Relaxed structures: Cu2CdSnTe4

In Cu2CdSnTe4, one Cu atom in 8 was replaced by Na or Ta. All runs used one cell of 32 atoms, in which the atoms and the lattice relaxed.

Cu2CdSnTe4 (I-42m), relaxed in r2SCAN+D3(BJ)+SOC (doubtful: the k-mesh, or the interpolation on it, may be too coarse):
{"group": "I-42m", "cell": {"a": 6.245, "c": 12.207}, "sites": [["Cd", "2a", 0, 0, 0], ["Cu", "4d", 0, 0.5, 0.25], ["Sn", "2b", 0, 0, 0.5], ["Te", "8i", 0.2476, 0.2476, 0.358]]}

Cu2CdSnTe4 (I-42m), relaxed in HSE12s:
{"group": "I-42m", "cell": {"a": 6.292, "c": 12.389}, "sites": [["Cd", "2a", 0, 0, 0], ["Cu", "4d", 0, 0.5, 0.25], ["Sn", "2b", 0, 0, 0.5], ["Te", "8i", 0.245, 0.245, 0.3616]]}

Na substituting for Cu in Cu2CdSnTe4 (I-42m), 1 in 8, relaxed in r2SCAN (doubtful: the k-mesh, or the interpolation on it, may be too coarse):
{"group": "I-4", "cell": {"a": 8.964, "c": 24.784}, "sites": [["Cd", "8g", 0.2445, 0.7455, 0.1223], ["Cu", "2a", 0, 0, 0], ["Cu", "2b", 0, 0, 0.5], ["Cu", "2c", 0, 0.5, 0.25], ["Cu", "4e", 0, 0, 0.2487], ["Cu", "4f", 0, 0.5, 0.5039], ["Na", "2d", 0, 0.5, 0.75], ["Sn", "8g", 0.2437, 0.255, 0.1228], ["Te", "8g", 0.0022, 0.2506, 0.1958], ["Te", "8g", 0.0036, 0.7454, 0.4493], ["Te", "8g", 0.0037, 0.7526, 0.945], ["Te", "8g", 0.0044, 0.2271, 0.6872]]}

Na substituting for Cu in Cu2CdSnTe4 (I-42m), 1 in 8, relaxed in PBEsol (doubtful: the k-mesh, or the interpolation on it, may be too coarse):
{"group": "I-4", "cell": {"a": 8.894, "c": 24.55}, "sites": [["Cd", "8g", 0.2436, 0.7449, 0.1221], ["Cu", "2a", 0, 0, 0], ["Cu", "2b", 0, 0, 0.5], ["Cu", "2c", 0, 0.5, 0.25], ["Cu", "4e", 0, 0, 0.2486], ["Cu", "4f", 0, 0.5, 0.5042], ["Na", "2d", 0, 0.5, 0.75], ["Sn", "8g", 0.2429, 0.2551, 0.1228], ["Te", "8g", 0.0005, 0.7495, 0.1969], ["Te", "8g", 0.0012, 0.7528, 0.9457], ["Te", "8g", 0.0017, 0.7454, 0.4504], ["Te", "8g", 0.0018, 0.2253, 0.6873]]}

Na substituting for Cu in Cu2CdSnTe4 (I-42m), 1 in 8, relaxed in r2SCAN+D3(BJ)+SOC (doubtful: the k-mesh, or the interpolation on it, may be too coarse):
{"group": "I-4", "cell": {"a": 8.906, "c": 24.643}, "sites": [["Cd", "8g", 0.2444, 0.7455, 0.1223], ["Cu", "2a", 0, 0, 0], ["Cu", "2b", 0, 0, 0.5], ["Cu", "2c", 0, 0.5, 0.25], ["Cu", "4e", 0, 0, 0.2485], ["Cu", "4f", 0, 0.5, 0.504], ["Na", "2d", 0, 0.5, 0.75], ["Sn", "8g", 0.2435, 0.2551, 0.1229], ["Te", "8g", 0.0014, 0.2506, 0.196], ["Te", "8g", 0.003, 0.7454, 0.4495], ["Te", "8g", 0.0033, 0.7527, 0.9451], ["Te", "8g", 0.0037, 0.2275, 0.6875]]}

Na substituting for Cu in Cu2CdSnTe4 (I-42m), 1 in 8, relaxed in HSE12s:
{"group": "I-4", "cell": {"a": 8.958, "c": 25.074}, "sites": [["Cd", "8g", 0.2457, 0.7462, 0.1223], ["Cu", "2a", 0, 0, 0], ["Cu", "2b", 0, 0, 0.5], ["Cu", "2c", 0, 0.5, 0.25], ["Cu", "4e", 0, 0, 0.2476], ["Cu", "4f", 0, 0.5, 0.504], ["Na", "2d", 0, 0.5, 0.75], ["Sn", "8g", 0.2445, 0.7452, 0.3773], ["Te", "8g", 0.0049, 0.7452, 0.4475], ["Te", "8g", 0.0049, 0.2515, 0.1934], ["Te", "8g", 0.006, 0.2282, 0.6865], ["Te", "8g", 0.0063, 0.7527, 0.9434]]}

Ta substituting for Cu in Cu2CdSnTe4 (I-42m), 1 in 8, relaxed in r2SCAN (doubtful: the k-mesh, or the interpolation on it, may be too coarse):
{"group": "I-4", "cell": {"a": 8.912, "c": 25.155}, "sites": [["Cd", "8g", 0.2328, 0.7523, 0.1209], ["Cu", "2a", 0, 0, 0], ["Cu", "2b", 0, 0, 0.5], ["Cu", "2c", 0, 0.5, 0.25], ["Cu", "4e", 0, 0, 0.243], ["Cu", "4f", 0, 0.5, 0.5022], ["Sn", "8g", 0.245, 0.7522, 0.3771], ["Ta", "2d", 0, 0.5, 0.75], ["Te", "8g", 0.0028, 0.7517, 0.9465], ["Te", "8g", 0.0037, 0.2541, 0.195], ["Te", "8g", 0.0037, 0.2521, 0.4481], ["Te", "8g", 0.0136, 0.7563, 0.6958]]}

Ta substituting for Cu in Cu2CdSnTe4 (I-42m), 1 in 8, relaxed in PBEsol (doubtful: the k-mesh, or the interpolation on it, may be too coarse):
{"group": "I-4", "cell": {"a": 8.841, "c": 24.852}, "sites": [["Cd", "8g", 0.2323, 0.7524, 0.121], ["Cu", "2a", 0, 0, 0], ["Cu", "2b", 0, 0, 0.5], ["Cu", "2c", 0, 0.5, 0.25], ["Cu", "4e", 0, 0, 0.2435], ["Cu", "4f", 0, 0.5, 0.5025], ["Sn", "8g", 0.2448, 0.752, 0.377], ["Ta", "2d", 0, 0.5, 0.75], ["Te", "8g", 0.0015, 0.7517, 0.9471], ["Te", "8g", 0.0021, 0.2539, 0.1959], ["Te", "8g", 0.0054, 0.2523, 0.4489], ["Te", "8g", 0.0156, 0.7575, 0.6961]]}

Ta substituting for Cu in Cu2CdSnTe4 (I-42m), 1 in 8, relaxed in r2SCAN+D3(BJ)+SOC (doubtful: the k-mesh, or the interpolation on it, may be too coarse):
{"group": "I-4", "cell": {"a": 8.851, "c": 25.012}, "sites": [["Cd", "8g", 0.2334, 0.7523, 0.1212], ["Cu", "2a", 0, 0, 0], ["Cu", "2b", 0, 0, 0.5], ["Cu", "2c", 0, 0.5, 0.25], ["Cu", "4e", 0, 0, 0.2435], ["Cu", "4f", 0, 0.5, 0.5025], ["Sn", "8g", 0.2442, 0.7526, 0.377], ["Ta", "2d", 0, 0.5, 0.75], ["Te", "8g", 0.003, 0.7518, 0.9463], ["Te", "8g", 0.0038, 0.254, 0.1951], ["Te", "8g", 0.0043, 0.2524, 0.4483], ["Te", "8g", 0.0141, 0.7576, 0.6957]]}
